Relaxed structures: InGaZnO4

In InGaZnO4, one Zn atom in 4 was replaced by Ca or Sc. All runs used one cell of 28 atoms, in which the atoms and the lattice relaxed.

Ca substituting for Zn in InGaZnO4 (R3m), 1 in 4, relaxed in r2SCAN:
{"group": "R3m", "cell": {"a": 6.67, "c": 26.081}, "sites": [["Ca", "3a", 0, 0, 0.0002], ["Ga", "3a", 0, 0, 0.5686], ["Ga", "9b", 0.1681, 0.3362, 0.9012], ["In", "3a", 0, 0, 0.7833], ["In", "9b", 0.1674, 0.3347, 0.121], ["O", "3a", 0, 0, 0.0841], ["O", "3a", 0, 0, 0.4924], ["O", "3a", 0, 0, 0.645], ["O", "3a", 0, 0, 0.9065], ["O", "9b", 0.0012, 0.5006, 0.077], ["O", "9b", 0.0086, 0.5043, 0.4935], ["O", "9b", 0.1688, 0.3377, 0.2327], ["O", "9b", 0.1805, 0.361, 0.9754], ["Zn", "9b", 0.0023, 0.5011, 0.001]]}

Ca substituting for Zn in InGaZnO4 (R3m), 1 in 4, relaxed in PBEsol:
{"group": "R3m", "cell": {"a": 6.676, "c": 26.064}, "sites": [["Ca", "3a", 0, 0, 0.0001], ["Ga", "3a", 0, 0, 0.5687], ["Ga", "9b", 0.1681, 0.3361, 0.9013], ["In", "3a", 0, 0, 0.7831], ["In", "9b", 0.1673, 0.3346, 0.1208], ["O", "3a", 0, 0, 0.0838], ["O", "3a", 0, 0, 0.4923], ["O", "3a", 0, 0, 0.6453], ["O", "3a", 0, 0, 0.9068], ["O", "9b", 0.0012, 0.5006, 0.0769], ["O", "9b", 0.0086, 0.5043, 0.4934], ["O", "9b", 0.1688, 0.3375, 0.2328], ["O", "9b", 0.1802, 0.3604, 0.9757], ["Zn", "9b", 0.0023, 0.5012, 0.001]]}

Ca substituting for Zn in InGaZnO4 (R3m), 1 in 4, relaxed in HSE06:
{"group": "R3m", "cell": {"a": 6.671, "c": 26.088}, "sites": [["Ca", "3a", 0, 0, 0.0002], ["Ga", "3a", 0, 0, 0.5685], ["Ga", "9b", 0.1681, 0.3362, 0.9011], ["In", "3a", 0, 0, 0.7836], ["In", "9b", 0.1673, 0.3347, 0.1209], ["O", "3a", 0, 0, 0.0842], ["O", "3a", 0, 0, 0.4921], ["O", "3a", 0, 0, 0.6449], ["O", "3a", 0, 0, 0.9063], ["O", "9b", 0.0008, 0.5004, 0.0774], ["O", "9b", 0.008, 0.504, 0.4934], ["O", "9b", 0.1688, 0.3376, 0.2327], ["O", "9b", 0.1799, 0.3598, 0.9754], ["Zn", "9b", 0.0025, 0.5013, 0.001]]}

Ca substituting for Zn in InGaZnO4 (R3m), 1 in 4, relaxed in HISS:
{"group": "R3m", "cell": {"a": 6.623, "c": 25.965}, "sites": [["Ca", "3a", 0, 0, 0.0003], ["Ga", "3a", 0, 0, 0.5684], ["Ga", "9b", 0.1682, 0.3363, 0.9011], ["In", "3a", 0, 0, 0.7836], ["In", "9b", 0.1674, 0.3348, 0.121], ["O", "3a", 0, 0, 0.0844], ["O", "3a", 0, 0, 0.492], ["O", "3a", 0, 0, 0.6448], ["O", "3a", 0, 0, 0.9062], ["O", "9b", 0.0008, 0.5004, 0.0775], ["O", "9b", 0.0081, 0.5041, 0.4934], ["O", "9b", 0.1689, 0.3377, 0.2326], ["O", "9b", 0.1805, 0.361, 0.9752], ["Zn", "9b", 0.0025, 0.5013, 0.0013]]}

Sc substituting for Zn in InGaZnO4 (R3m), 1 in 4, relaxed in r2SCAN:
{"group": "R3m", "cell": {"a": 6.676, "c": 25.984}, "sites": [["Ga", "3a", 0, 0, 0.5688], ["Ga", "9b", 0.1686, 0.3372, 0.9001], ["In", "3a", 0, 0, 0.7825], ["In", "9b", 0.1679, 0.3359, 0.1184], ["O", "3a", 0, 0, 0.0755], ["O", "3a", 0, 0, 0.4938], ["O", "3a", 0, 0, 0.6453], ["O", "3a", 0, 0, 0.9078], ["O", "9b", 0.0017, 0.5008, 0.9038], ["O", "9b", 0.0019, 0.501, 0.0766], ["O", "9b", 0.0019, 0.501, 0.4925], ["O", "9b", 0.1686, 0.3371, 0.9792], ["Sc", "3a", 0, 0, 0.9976], ["Zn", "9b", 0.1676, 0.3353, 0.3342]]}

Sc substituting for Zn in InGaZnO4 (R3m), 1 in 4, relaxed in PBEsol:
{"group": "R3m", "cell": {"a": 6.681, "c": 25.965}, "sites": [["Ga", "3a", 0, 0, 0.5689], ["Ga", "9b", 0.1685, 0.3369, 0.9001], ["In", "3a", 0, 0, 0.7823], ["In", "9b", 0.1679, 0.3358, 0.1182], ["O", "3a", 0, 0, 0.0754], ["O", "3a", 0, 0, 0.4937], ["O", "3a", 0, 0, 0.6455], ["O", "3a", 0, 0, 0.9081], ["O", "9b", 0.0017, 0.5009, 0.9042], ["O", "9b", 0.0019, 0.501, 0.4923], ["O", "9b", 0.002, 0.501, 0.0764], ["O", "9b", 0.1682, 0.3365, 0.9794], ["Sc", "3a", 0, 0, 0.9977], ["Zn", "9b", 0.1676, 0.3352, 0.334]]}
